Relaxed structures: Al4PAs3

In Al4PAs3, one As atom in 12 (site 2 of 2) was replaced by Ge or Te. All runs used one cell of 32 atoms, in which the atoms and the lattice relaxed.

Ge substituting for As (site 2 of 2) in Al4PAs3 (Pmm2), 1 in 12, relaxed in r2SCAN (VASP):
{"group": "Fmm2", "cell": {"a": 15.905, "b": 15.953, "c": 11.255}, "sites": [["Al", "8c", 0, 0.1277, 0.5019], ["Al", "8c", 0, 0.1283, 0.0039], ["Al", "8d", 0.1243, 0, 0.2514], ["Al", "8d", 0.1245, 0, 0.753], ["Al", "16e", 0.1249, 0.2498, 0.2436], ["Al", "16e", 0.2497, 0.1282, 0.0025], ["As", "4a", 0, 0, 0.6246], ["As", "8d", 0.2494, 0, 0.6248], ["As", "16e", 0.1251, 0.1273, 0.8746], ["As", "16e", 0.1253, 0.1269, 0.375], ["Ge", "4a", 0, 0, 0.123], ["P", "8b", 0.25, 0.25, 0.125], ["P", "8c", 0, 0.2488, 0.6248]]}

Ge substituting for As (site 2 of 2) in Al4PAs3 (Pmm2), 1 in 12, relaxed in PBEsol (VASP):
{"group": "Fmm2", "cell": {"a": 15.908, "b": 15.962, "c": 11.26}, "sites": [["Al", "8c", 0, 0.1278, 0.5019], ["Al", "8c", 0, 0.1284, 0.0042], ["Al", "8d", 0.124, 0, 0.2513], ["Al", "8d", 0.1244, 0, 0.7533], ["Al", "16e", 0.1249, 0.2497, 0.2433], ["Al", "16e", 0.2497, 0.1283, 0.0027], ["As", "4a", 0, 0, 0.6245], ["As", "8d", 0.2495, 0, 0.6249], ["As", "16e", 0.125, 0.1275, 0.8746], ["As", "16e", 0.1253, 0.127, 0.3749], ["Ge", "4a", 0, 0, 0.1227], ["P", "8b", 0.25, 0.25, 0.1251], ["P", "8c", 0, 0.2488, 0.6248]]}

Te substituting for As (site 2 of 2) in Al4PAs3 (Pmm2), 1 in 12, relaxed in r2SCAN (VASP):
{"group": "Fmm2", "cell": {"a": 15.993, "b": 16.005, "c": 11.256}, "sites": [["Al", "8c", 0, 0.1277, 0.5028], ["Al", "8c", 0, 0.1411, 0.9901], ["Al", "8d", 0.1244, 0, 0.7515], ["Al", "8d", 0.1371, 0, 0.2639], ["Al", "16e", 0.1254, 0.25, 0.243], ["Al", "16e", 0.25, 0.1289, 0.503], ["As", "4a", 0, 0, 0.6248], ["As", "8d", 0.2481, 0, 0.6231], ["As", "16e", 0.1252, 0.1287, 0.3767], ["As", "16e", 0.1267, 0.1272, 0.8732], ["P", "8b", 0.25, 0.25, 0.1253], ["P", "8c", 0, 0.2479, 0.6268], ["Te", "4a", 0, 0, 0.1244]]}

Te substituting for As (site 2 of 2) in Al4PAs3 (Pmm2), 1 in 12, relaxed in PBEsol (VASP):
{"group": "Fmm2", "cell": {"a": 15.989, "b": 15.999, "c": 11.269}, "sites": [["Al", "8c", 0, 0.1278, 0.5033], ["Al", "8c", 0, 0.1409, 0.9905], ["Al", "8d", 0.1244, 0, 0.7513], ["Al", "8d", 0.1369, 0, 0.2639], ["Al", "16e", 0.1255, 0.2499, 0.7425], ["Al", "16e", 0.2499, 0.1292, 0.5032], ["As", "4a", 0, 0, 0.6248], ["As", "8d", 0.2481, 0, 0.6227], ["As", "16e", 0.125, 0.129, 0.3768], ["As", "16e", 0.1269, 0.1272, 0.8731], ["P", "8b", 0.25, 0.25, 0.1255], ["P", "8c", 0, 0.2479, 0.6271], ["Te", "4a", 0, 0, 0.1245]]}
